SrMnV2O7 (P21)

The starting structure is that of SrV3O7 (Pmmn), with the V on one of its sites replaced by Mn.

Method
VASP relaxed the atoms and the lattice in PBE+U, with PBE PAW potentials (O, V_pv, Mn_pv, Sr_sv), a 520 eV cutoff, Gaussian smearing of 0.05 eV, U = 3.25 eV on V d, U = 3.9 eV on Mn d and 4×2×4 k-points along the computed cell's own vectors. r2SCAN was run once at that geometry, with no U, from the same starting spins. The spins are collinear and spin–orbit coupling is left out, so no moment has an orbital part. An atom's moment is the part within a sphere round it, so the atoms' moments needn't add up to the cell's. In a test, such moments on V to Ni lay typically 0.2 to 0.4 μB from measured ordered moments. In a test, a search of spin orders like the one below ended with antiparallel spins for three in four known antiferromagnets, and with parallel ones for seven in eight ferromagnets.

Computing times, on virtual CPUs of a shared Intel Xeon server
Method | k-points | Work | Runs | Total CPU time
PBE+U (VASP) | 4×2×4 | 1 cell of 22 atoms, relaxed | 25 | 12 h
r2SCAN (VASP) | 4×2×4 | 1 cell of 22 atoms, fixed geometry | 1 | 82 min
A total includes any relaxation, mostly from another method's geometry, and further runs for band edges, spin states, other properties or references, whose cells and meshes can differ.

The PBE+U formation energy is against the pure elements, each relaxed by the same method but with no U on V or Mn. It includes the fitted corrections of Wang et al. (2021) that the Materials Project uses: −0.687 eV for each O, −1.700 eV for each V and −1.668 eV for each Mn. In a test on known compounds, such values lay typically 0.05 eV per atom from measured enthalpies, and over 0.18 in one case of ten. It doesn't show whether the crystal is stable against other compounds.

Structure
The crystal is monoclinic, P21 (No. 4), with a = 5.327 Å, b = 10.934 Å, c = 5.534 Å, β = 92.5°. These and the sites are of the conventional cell, and the computed one has 22 atoms.

Element | Site | Position | Spin moment in PBE+U (μB) | Spin moment in r2SCAN (μB)
O | 2a | 0.2073, 0.9965, 0.0931 | −0.10 | 0.00
O | 2a | 0.7321, 0.1912, 0.0980 | −0.10 | −0.10
O | 2a | 0.2609, 0.3043, 0.8942 | −0.01 | 0.00
O | 2a | 0.4922, 0.1374, 0.5566 | 0.01 | 0.02
O | 2a | 0.0024, 0.8630, 0.5400 | −0.01 | 0.01
O | 2a | 0.4997, 0.3648, 0.4653 | −0.01 | 0.00
O | 2a | 0.0166, 0.1359, 0.5478 | −0.01 | 0.01
V | 2a | 0.2559, 0.2671, 0.6072 | 0.15 | 0.21
V | 2a | 0.7449, 0.2319, 0.3862 | 1.07 | 1.00
Mn | 2a | 0.2478, 0.0008, 0.4069 | 3.86 | 3.66
Sr | 2a | 0.2181, 0.5008, 0.1311 | 0.00 | 0.00

Results
Net spin moment of the 22-atom cell: PBE+U gives 10.00 μB, r2SCAN gives 10.00 μB
Formation energy: PBE+U gives −2.449 eV/atom
Volume: PBE+U gives 14.64 Å³ per atom

In PBE+U the state given has parallel spins, and a gap at the computed k-points. Its spins started with sizes of 3 μB on V and 5 μB on Mn. The crystal was first relaxed from a start with parallel spins, and two other patterns of signs were then tried at that geometry. The first state was taken further. The nearest other had antiparallel spins that don't cancel, with a net moment of 6.31 μB for this cell, and lay 18 meV per atom of Mn or V above it. An order that wasn't tried may lie lower. While the symmetry was kept, the lowest of these states had partly filled d levels and no gap. So it was relaxed again with no symmetry, which lets the d orbitals fill otherwise. That lowered it by 28 meV per atom, and gave the structure and values here. The orders weren't compared again. Any distortions of under 0.02 Å were then averaged out. The crystal started in the space group Pmmn and ended in P21. That change may belong to this one state at 0 K, and need not be seen in a sample.